Relaxed structures: GaAlN2

Biaxial strain was applied to GaAlN2 in the (11-20) plane. Positive strain is tensile. The atoms and the rest of the lattice relaxed, so that the only stress is the imposed one.

GaAlN2 (P3m1), relaxed in PBE+D3 (VASP):
{"group": "P3m1", "cell": {"a": 3.154, "c": 5.121}, "sites": [["Al", "1a", 0, 0, 0.4974], ["Ga", "1c", "2/3", "1/3", 0.9996], ["N", "1a", 0, 0, 0.8681], ["N", "1c", "2/3", "1/3", 0.3848]]}

GaAlN2 (P3m1), -1% biaxial strain in the (11-20) plane, relaxed in PBEsol (Quantum ESPRESSO):
{"group": "Cm", "cell": {"a": 5.398, "b": 3.169, "c": 5.049, "beta": 90.0}, "sites": [["Al", "2a", 0.0004, 0, 0.4963], ["Ga", "2a", 0.1661, 0.5, 0.9987], ["N", "2a", 0.0018, 0, 0.8702], ["N", "2a", 0.165, 0.5, 0.3849]]}

GaAlN2 (P3m1), -1% biaxial strain in the (11-20) plane, relaxed in PBE+D3 (VASP):
{"group": "Cm", "cell": {"a": 5.409, "b": 3.175, "c": 5.069, "beta": 90.0}, "sites": [["Al", "2a", 0.0003, 0, 0.4967], ["Ga", "2a", 0.1662, 0.5, 0.9989], ["N", "2a", 0.0018, 0, 0.8689], ["N", "2a", 0.165, 0.5, 0.3855]]}

GaAlN2 (P3m1), +1% biaxial strain in the (11-20) plane, relaxed in PBEsol (Quantum ESPRESSO):
{"group": "Cm", "cell": {"a": 5.507, "b": 3.129, "c": 5.151, "beta": 90.0}, "sites": [["Al", "2a", 0.0004, 0, 0.5022], ["Ga", "2a", 0.3328, 0, 0], ["N", "2a", 0.0016, 0, 0.1312], ["N", "2a", 0.3319, 0, 0.6166]]}

GaAlN2 (P3m1), +1% biaxial strain in the (11-20) plane, relaxed in PBE+D3 (VASP):
{"group": "Cm", "cell": {"a": 5.518, "b": 3.136, "c": 5.172, "beta": 90.0}, "sites": [["Al", "2a", 0.0003, 0, 0.5019], ["Ga", "2a", 0.3329, 0, 0.9998], ["N", "2a", 0.0016, 0, 0.1325], ["N", "2a", 0.3319, 0, 0.6158]]}

GaAlN2 (P3m1), +1% biaxial strain in the (11-20) plane, relaxed in r2SCAN (VASP):
{"group": "Cm", "cell": {"a": 5.502, "b": 3.128, "c": 5.148, "beta": 90.0}, "sites": [["Al", "2a", 0.0001, 0, 0.502], ["Ga", "2a", 0.3331, 0, 0.0003], ["N", "2a", 0.0016, 0, 0.1321], ["N", "2a", 0.3318, 0, 0.6156]]}

GaAlN2 (P3m1), +2% biaxial strain in the (11-20) plane, relaxed in PBEsol (Quantum ESPRESSO):
{"group": "Cm", "cell": {"a": 5.562, "b": 3.112, "c": 5.202, "beta": 90.0}, "sites": [["Al", "2a", 0.0007, 0, 0.5016], ["Ga", "2a", 0.3324, 0, 0.9995], ["N", "2a", 0.003, 0, 0.1318], ["N", "2a", 0.3306, 0, 0.6171]]}

GaAlN2 (P3m1), +2% biaxial strain in the (11-20) plane, relaxed in PBE+D3 (VASP):
{"group": "Cm", "cell": {"a": 5.573, "b": 3.12, "c": 5.223, "beta": 90.0}, "sites": [["Al", "2a", 0.0005, 0, 0.5014], ["Ga", "2a", 0.3325, 0, 0.9994], ["N", "2a", 0.003, 0, 0.1331], ["N", "2a", 0.3306, 0, 0.6162]]}

GaAlN2 (P3m1), +2% biaxial strain in the (11-20) plane, relaxed in r2SCAN (VASP):
{"group": "Cm", "cell": {"a": 5.557, "b": 3.113, "c": 5.199, "beta": 90.0}, "sites": [["Al", "2a", 0.0002, 0, 0.5015], ["Ga", "2a", 0.333, 0, 0.9998], ["N", "2a", 0.0031, 0, 0.1326], ["N", "2a", 0.3304, 0, 0.6161]]}

GaAlN2 (P3m1), +2% biaxial strain in the (11-20) plane, other dimensions held, relaxed in PBEsol (Quantum ESPRESSO):
{"group": "Cm", "cell": {"a": 5.562, "b": 3.148, "c": 5.202, "beta": 90.0}, "sites": [["Al", "2a", 0.0004, 0, 0.502], ["Ga", "2a", 0.3328, 0, 0], ["N", "2a", 0.0019, 0, 0.1313], ["N", "2a", 0.3316, 0, 0.6167]]}

GaAlN2 (P3m1), +2% biaxial strain in the (11-20) plane, other dimensions held, relaxed in PBE+D3 (VASP):
{"group": "Cm", "cell": {"a": 5.573, "b": 3.155, "c": 5.223, "beta": 90.0}, "sites": [["Al", "2a", 0.0003, 0, 0.5017], ["Ga", "2a", 0.3329, 0, 0.9999], ["N", "2a", 0.0019, 0, 0.1326], ["N", "2a", 0.3316, 0, 0.6158]]}

GaAlN2 (P3m1), +2% biaxial strain in the (11-20) plane, other dimensions held, relaxed in r2SCAN (VASP):
{"group": "Cm", "cell": {"a": 5.557, "b": 3.145, "c": 5.199, "beta": 90.0}, "sites": [["Al", "2a", 0.0001, 0, 0.5018], ["Ga", "2a", 0.3331, 0, 0.0003], ["N", "2a", 0.002, 0, 0.1322], ["N", "2a", 0.3314, 0, 0.6157]]}
